Relaxed structures: Ge5Se6

The amount of S in Ge5Se6 was varied, by putting it in place of one Se atom (site 1 of 2) in cells of 33 and 11 atoms. In each cell the atoms and the lattice relaxed.

Ge5Se6 (C2/m), relaxed in r2SCAN-L (VASP):
{"group": "C2/m", "cell": {"a": 6.765, "b": 11.948, "c": 6.799, "beta": 107.83}, "sites": [["Ge", "2a", 0, 0, 0], ["Ge", "4g", 0, 0.3127, 0], ["Ge", "4h", 0, 0.1485, 0.5], ["Se", "4i", 0.2373, 0, 0.7327], ["Se", "8j", 0.2391, 0.1674, 0.2403]]}

S substituting for Se (site 1 of 2) in Ge5Se6 (C2/m), 5.56% S, relaxed in PBEsol (GPAW):
33
Lattice="1.1197 -5.7453 6.2643 1.1197 5.7453 6.2643 -8.8182 0 6.3228" pbc="T T T"
Se -2.186 0 1.582
Ge -1.069 -1.779 3.221
Ge -1.069 1.779 3.221
Se 0.021 -3.809 4.688
S -0.126 0 4.713
Se 0.021 3.809 4.688
Ge -2.185 -3.74 6.292
Ge 1.109 -1.968 6.259
Ge -2.178 0 6.303
Ge 1.109 1.968 6.259
Ge -2.185 3.74 6.292
Se -1.084 -1.924 7.831
Se -1.084 1.924 7.831
Se -4.393 0 7.866
Ge -3.284 -1.854 9.438
Ge -3.284 1.854 9.438
Se -2.172 -3.816 10.969
Se -5.477 -1.925 10.989
Se -2.196 0 10.963
Se -5.477 1.925 10.989
Se -2.172 3.816 10.969
Ge 2.237 0 12.529
Ge -4.391 -3.766 12.58
Ge -4.38 0 12.563
Ge -4.391 3.766 12.58
Se -6.599 -3.805 14.12
Se -3.279 -1.923 14.114
Se -3.279 1.923 14.114
Se -6.599 3.805 14.12
Se -6.567 0 14.153
Ge -5.481 -1.861 15.715
Ge -5.481 1.861 15.715
Se -4.391 0 17.258

S substituting for Se (site 1 of 2) in Ge5Se6 (C2/m), 16.7% S, relaxed in PBEsol (GPAW):
11
Lattice="-6.6007 0 0.0574 -3.3003 5.6897 0.0287 2.2031 0 -6.3032" pbc="T T T"
Ge -1.105 1.965 -6.263
Ge -4.38 0 -6.233
Ge -4.406 3.724 -6.234
Se 0.027 0 -4.738
Se -3.291 1.899 -4.725
Se -6.592 3.791 -4.696
Ge -5.461 1.773 -3.004
Ge -2.161 3.917 -3.033
Se -1.088 1.893 -1.617
Se -4.389 3.797 -1.588
S -4.538 0 -1.532

S substituting for Se (site 1 of 2) in Ge5Se6 (C2/m), 16.7% S, relaxed in r2SCAN (VASP) (doubtful: it relaxed to a cell whose proportions differ from the given one's by over 8%):
11
Lattice="-6.534 0 0.0783 -3.267 5.6233 0.0391 2.1938 0 -7.1132" pbc="T T T"
Ge -1.044 1.895 -6.965
Ge -4.342 0 -6.946
Ge -4.311 3.729 -6.926
Se -3.22 1.857 -5.574
Se 0.055 0 -5.539
Se -6.487 3.766 -5.535
Ge -5.435 1.78 -3.055
Ge -2.169 3.844 -3.094
Se -1.092 1.887 -1.883
S -4.511 0 -1.806
Se -4.359 3.736 -1.844
